Crystal record: YIn5O9 (Cm)

YIn5O9 was built from Y2O3 (C2/m) by replacing 83.3% of the Y by In in an ordered pattern.

Method
r2SCAN: meta-GGA DFT (VASP), gave the structure
HSE06: hybrid DFT (VASP), at the r2SCAN geometry
PBEsol: plane-wave DFT (VASP), relaxed for itself

Computing times, on virtual CPUs of a shared Intel Xeon server
Method | k-points | One run
r2SCAN (VASP) | 8×8×3 | not given
r2SCAN (GPAW) | 8×8×3 | 26 min on 8 CPUs
PBEsol (VASP) | 8×8×3 | not given
r2SCAN+rVV10 (VASP) | 8×8×3 | not given
TM (VASP) | 8×8×3 | not given
HSE06 (VASP) | 5×5×2 | not given
One run is the wall time to compute the 15-atom cell from scratch, at fixed geometry with those k-points, plus any analysis of its bands, orbitals and charges, which differs between methods.

A machine-learned potential finds that this structure, once disturbed, distorts and gains at least 8 meV per atom.

Structure
The crystal is monoclinic (Cm). Its primitive cell in fractional coordinates:
a, b, c = 3.351, 7.047, 8.407 Å; α, β, γ = 101.59°, 90°, 103.76°
O 0.9942 0.9884 0.9949
O 0.973 0.946 0.3424
O 0.0301 0.0602 0.6587
O 0.7062 0.4124 0.6173
O 0.2897 0.5795 0.3839
O 0.6711 0.3422 0.9686
O 0.3272 0.6545 0.0436
O 0.6276 0.2551 0.2734
O 0.3737 0.7475 0.7168
In 0.8673 0.7345 0.5096
In 0.1346 0.2693 0.4883
In 0.1919 0.3837 0.1421
In 0.5308 0.0615 0.8173
In 0.4713 0.9427 0.1812
Y 0.8113 0.6226 0.8622

Stability
At 0 K, the machine-learned potential SevenNet-l3i5 finds it unstable against strain.

Properties
Band gap (eV): r2SCAN gives 1.80, HSE06 gives 2.67, PBEsol gives 1.22
Formation energy (eV/atom): r2SCAN gives −2.133, PBEsol gives −1.939
Volume per atom (Å³): r2SCAN gives 12.58, PBEsol gives 12.51
Harmonic-mean electron mass (m_e): r2SCAN gives 0.227, PBEsol gives 0.196

In r2SCAN the gap is indirect; the valence edge is mainly O p; the conduction edge is mainly In s and O s.